Relaxed structures: Ge5Si11

In Ge5Si11, every Ge atom was replaced by C or Sn. Each began in the structure of Ge5Si11, and the atoms and the lattice relaxed within its symmetry.

C5Si11 (Pm), unstable to distortion according to a learned potential, relaxed in r2SCAN (VASP):
{"group": "Pm", "cell": {"a": 6.364, "b": 3.065, "c": 11.804, "beta": 97.9}, "sites": [["C", "1a", 0.248, 0, 0.2854], ["C", "1a", 0.2611, 0, 0.415], ["C", "1a", 0.714, 0, 0.7332], ["C", "1a", 0.7916, 0, 0.6121], ["C", "1b", 0.5973, 0.5, 0.7687], ["Si", "1a", 0.0242, 0, 0.7356], ["Si", "1a", 0.1256, 0, 0.9378], ["Si", "1a", 0.8442, 0, 0.0346], ["Si", "1a", 0.9486, 0, 0.2372], ["Si", "1b", 0.3026, 0.5, 0.6897], ["Si", "1b", 0.3291, 0.5, 0.4941], ["Si", "1b", 0.3502, 0.5, 0.033], ["Si", "1b", 0.3848, 0.5, 0.2329], ["Si", "1b", 0.6263, 0.5, 0.9323], ["Si", "1b", 0.7086, 0.5, 0.5281], ["Si", "1b", 0.7438, 0.5, 0.3304]]}

C5Si11 (Pm), unstable to distortion according to a learned potential, relaxed in PBE (VASP):
{"group": "Pm", "cell": {"a": 6.447, "b": 3.029, "c": 11.91, "beta": 97.59}, "sites": [["C", "1a", 0.2495, 0, 0.2867], ["C", "1a", 0.2635, 0, 0.4139], ["C", "1a", 0.7091, 0, 0.7326], ["C", "1a", 0.7899, 0, 0.6139], ["C", "1b", 0.5991, 0.5, 0.7677], ["Si", "1a", 0.021, 0, 0.7348], ["Si", "1a", 0.1225, 0, 0.9364], ["Si", "1a", 0.8442, 0, 0.035], ["Si", "1a", 0.9526, 0, 0.2361], ["Si", "1b", 0.3043, 0.5, 0.6899], ["Si", "1b", 0.3315, 0.5, 0.4947], ["Si", "1b", 0.3516, 0.5, 0.0341], ["Si", "1b", 0.3878, 0.5, 0.2335], ["Si", "1b", 0.6243, 0.5, 0.931], ["Si", "1b", 0.7075, 0.5, 0.5282], ["Si", "1b", 0.7417, 0.5, 0.3314]]}

Sn5Si11 (Pm), relaxed in PBE (VASP):
{"group": "Pm", "cell": {"a": 7.156, "b": 4.081, "c": 13.529, "beta": 90.61}, "sites": [["Si", "1a", 0.1718, 0, 0.029], ["Si", "1a", 0.1908, 0, 0.211], ["Si", "1a", 0.809, 0, 0.7836], ["Si", "1a", 0.8342, 0, 0.9626], ["Si", "1b", 0.3312, 0.5, 0.275], ["Si", "1b", 0.3359, 0.5, 0.973], ["Si", "1b", 0.3443, 0.5, 0.7989], ["Si", "1b", 0.3516, 0.5, 0.4544], ["Si", "1b", 0.6338, 0.5, 0.5478], ["Si", "1b", 0.6488, 0.5, 0.7287], ["Si", "1b", 0.6681, 0.5, 0.0099], ["Sn", "1a", 0.164, 0, 0.7335], ["Sn", "1a", 0.1891, 0, 0.5279], ["Sn", "1a", 0.8126, 0, 0.4851], ["Sn", "1a", 0.8589, 0, 0.2812], ["Sn", "1b", 0.656, 0.5, 0.1984]]}

Sn5Si11 (Pm), held on the lattice of Ge5Si11, relaxed in r2SCAN (VASP):
{"group": "Pm", "cell": {"a": 6.712, "b": 3.879, "c": 12.82, "beta": 90.01}, "sites": [["Si", "1a", 0.1653, 0, 0.03], ["Si", "1a", 0.1907, 0, 0.2099], ["Si", "1a", 0.8034, 0, 0.7811], ["Si", "1a", 0.8361, 0, 0.9605], ["Si", "1b", 0.3303, 0.5, 0.9779], ["Si", "1b", 0.3329, 0.5, 0.2697], ["Si", "1b", 0.3372, 0.5, 0.8025], ["Si", "1b", 0.3561, 0.5, 0.4469], ["Si", "1b", 0.6289, 0.5, 0.5498], ["Si", "1b", 0.644, 0.5, 0.7291], ["Si", "1b", 0.6701, 0.5, 0.0061], ["Sn", "1a", 0.1609, 0, 0.7327], ["Sn", "1a", 0.2008, 0, 0.5277], ["Sn", "1a", 0.8173, 0, 0.4921], ["Sn", "1a", 0.8595, 0, 0.2885], ["Sn", "1b", 0.6668, 0.5, 0.1955]]}

Sn5Si11 (Pm), held on the lattice of Ge5Si11, relaxed in PBE (VASP):
{"group": "Pm", "cell": {"a": 6.765, "b": 3.91, "c": 12.905, "beta": 90.02}, "sites": [["Si", "1a", 0.161, 0, 0.0291], ["Si", "1a", 0.186, 0, 0.2089], ["Si", "1a", 0.7975, 0, 0.7785], ["Si", "1a", 0.8336, 0, 0.9581], ["Si", "1b", 0.3281, 0.5, 0.9802], ["Si", "1b", 0.3333, 0.5, 0.2646], ["Si", "1b", 0.3346, 0.5, 0.8048], ["Si", "1b", 0.3594, 0.5, 0.4417], ["Si", "1b", 0.6275, 0.5, 0.5485], ["Si", "1b", 0.6376, 0.5, 0.7282], ["Si", "1b", 0.6689, 0.5, 0.0041], ["Sn", "1a", 0.1581, 0, 0.7348], ["Sn", "1a", 0.2158, 0, 0.5293], ["Sn", "1a", 0.8273, 0, 0.5002], ["Sn", "1a", 0.8591, 0, 0.2945], ["Sn", "1b", 0.6723, 0.5, 0.1945]]}
